Computed properties of Li5AuCu4 (Cmmm)

Li5AuCu4 was derived from Ag3Cu2 (I4/mmm) by replacing 83.3% of the Ag by Li in an ordered pattern, then replacing Ag by Au.

We optimised the atoms and lattice with plane-wave r2SCAN in our DFT code, keeping the symmetry. For comparison we relaxed it with the hybrid HSE06 (our DFT code) and PBEsol (our DFT code).

Computing times, on virtual CPUs of a shared AMD EPYC server
Method | k-points | One run
r2SCAN (our DFT code) | 8×8×8 | 1.9 min on 1 CPU
PBEsol (our DFT code) | 8×8×8 | 1.7 min on 1 CPU
MS-B86bl (VASP) | 8×8×8 | not given
revTPSS (VASP) | 8×8×8 | not given
HSE06 (our DFT code) | 8×8×8 | 1.9 min on 12 CPUs
HISS (our DFT code) | 8×8×8 | 44 s on 12 CPUs
One run is the wall time to compute the 10-atom cell from scratch, at fixed geometry with those k-points, plus any analysis of its bands, orbitals and charges, which differs between methods.

HSE06 tends to make a metal's bands too wide and its moments too large, so a GGA is often nearer to measurement. The density of states is a broadened average over interpolated bands, and can be 20% or more from the value at the Fermi level itself.

The crystal is orthorhombic (Cmmm). Its primitive cell in JSON:
{"lattice_angstrom": [[-3.7224, 0.0, 0.0], [0.0, 0.0, -3.719], [1.8612, -9.626, 0.0]], "species": ["Cu", "Cu", "Cu", "Cu", "Li", "Li", "Li", "Li", "Li", "Au"], "fractional": [[0.7929, 0.0, 0.5858], [0.2928, 0.5, 0.5855], [0.7072, 0.5, 0.4145], [0.2071, 0.0, 0.4142], [0.0, 0.0, 0.0], [0.6097, 0.0, 0.2194], [0.1098, 0.5, 0.2197], [0.8902, 0.5, 0.7803], [0.3903, 0.0, 0.7806], [0.5, 0.5, 0.0]]}

At 0 K, r2SCAN finds no imaginary vibration at the zone centre.

Property | Method and value
Formation energy (eV/atom) | r2SCAN gives −0.122, HSE06 gives −0.135, PBEsol gives −0.120
Volume per atom (Å³) | r2SCAN gives 13.33, HSE06 gives 13.84, PBEsol gives 13.08
Bulk modulus (GPa) | HSE06 gives 46, PBEsol gives 55
Density of states at E_F (states/eV per atom) | r2SCAN gives 0.29, HSE06 gives 0.26, PBEsol gives 0.30
Highest phonon at Γ (cm⁻¹) | r2SCAN gives 453, HSE06 gives 435, PBEsol gives 455

It has no band gap in r2SCAN. It has none in HSE06 or HISS either.